Trigonal Co3GeSnS2 from first principles

The starting structure is that of Co3Sn2S2 (R-3m), with half of the Sn replaced by Ge in one ordered arrangement.

PBEsol: plane-wave DFT (VASP), gave the structure
HSEsol: hybrid DFT (VASP), at the PBEsol geometry
PET-OMat-S: machine-learned potential, relaxed for itself
LDA: plane-wave DFT (GPAW), at the PBEsol geometry

Computing times, on virtual CPUs of a shared Intel Xeon server
Method | k-points | One run
PBEsol (VASP) | 8×8×8 | not given
LDA (GPAW) | 8×8×8 | 2.3 min on 6 CPUs
HSEsol (VASP) | 5×5×5 | not given
PET-OMat-S | n/a | under 1 s on 1 CPU
One run is the wall time to compute the 7-atom cell from scratch, at fixed geometry with those k-points, plus any analysis of its bands, orbitals and charges, which differs between methods.

The formation energy's elemental references include the S8 molecule. The density of states is a broadened average over interpolated bands, and can be 20% or more from the value at the Fermi level itself. The spins were started parallel, and another order may lie lower. A review of the runs doubts the spin moment per atom from PBEsol (GPAW, local orbitals) and LDA (GPAW), as the smearing may have much effect on the result.

data_Co3GeSnS2
_symmetry_space_group_name_H-M 'R-3m'
_symmetry_Int_Tables_number 166
_cell_length_a 5.115
_cell_length_b 5.115
_cell_length_c 12.974
_cell_angle_alpha 90
_cell_angle_beta 90
_cell_angle_gamma 120
loop_
_atom_site_label
_atom_site_fract_x
_atom_site_fract_y
_atom_site_fract_z
S1 0 0 0.2863
Co1 0 0.5 0.5
Ge1 0 0 0.5
Sn1 0 0 0

Property | Method and value
Formation energy (eV/atom) | PBEsol gives −0.414, PET-OMat-S gives −0.318
Spin moment per atom (μB) | PBEsol gives 0.07, HSEsol gives 0.14, LDA gives 0.00
Volume per atom (Å³) | PBEsol gives 14.00, PET-OMat-S gives 14.81
Bulk modulus (GPa) | PET-OMat-S gives 102
Density of states at E_F (states/eV per atom) | PBEsol gives 0.60, LDA gives 0.66

It has no band gap in PBEsol, and the states at the Fermi level are mainly Co d.

At 0 K, PET-OMat-S finds it unstable, with imaginary vibration at the zone centre (down to 83i cm⁻¹).